Tetragonal Y2GaSb4 from first principles

Y2GaSb4 was modelled from Y2ZnSb4 (P-4m2) by replacing Zn by Ga.

How was it computed?
The DFT code relaxed the cell in r2SCAN, with the DFT code's soft PAW datasets, plane waves to 500 eV, Gaussian smearing of 0.1 eV. A copy was also relaxed with PBEsol and the machine-learned potential PET-OMAD-S.

Computing times, on virtual CPUs of a shared AMD EPYC server
Method | k-points | One run
r2SCAN | 9×9×4 | 75 s on 1 CPU
PBEsol | 9×9×4 | 41 s on 1 CPU
HSE06 | 7×7×3 | 67 s on 4 CPUs
PET-OMAD-S | n/a | under 1 s on 1 CPU
One run is the wall time to compute the 7-atom cell from scratch, at fixed geometry with those k-points, plus any analysis of its bands, orbitals and charges, which differs between methods.

The resistivity is only the part that phonons cause in a perfect, ordered crystal, by the Boltzmann equation with harmonic phonons and no thermal expansion. In tests, half of 74 compounds measured 1.1 to 2 times r2SCAN's value, or 1.2 to 2.1 times PBEsol's, in part from their defects. A quarter measured more, carbides often several times as much, and a few about a third less than was computed. The mean over directions is the inverse of the mean conductivity, and is near a polycrystal's value.

Where are the atoms?
The crystal is tetragonal (P-4m2). Its primitive cell in fractional coordinates:
a, b, c = 4.281, 4.281, 10.428 Å; α, β, γ = 90°, 90°, 90°
Ga 0 0 0
Y 0 0.5 0.2723
Y 0.5 0 0.7277
Sb 0.5 0.5 0.5
Sb 0 0 0.5
Sb 0 0.5 0.8372
Sb 0.5 0 0.1628

What does the calculation predict?
Property | Method and value
Formation energy (eV/atom) | r2SCAN gives −0.741, PBEsol gives −0.665, PET-OMAD-S gives −0.676
Volume per atom (Å³) | r2SCAN gives 27.31, PBEsol gives 26.10, PET-OMAD-S gives 25.98
Resistivity from phonons at 300 K (mean over directions), in μΩ cm | r2SCAN gives 36.3, PBEsol gives 28.3
Bulk modulus (GPa) | PBEsol gives 59, PET-OMAD-S gives 58

It has no band gap in r2SCAN, and the states at the Fermi level are mainly Y d and Sb p. It has none in HSE06 either.

What is known of its stability?
At 0 K, r2SCAN finds no imaginary vibration in a supercell of 126 atoms.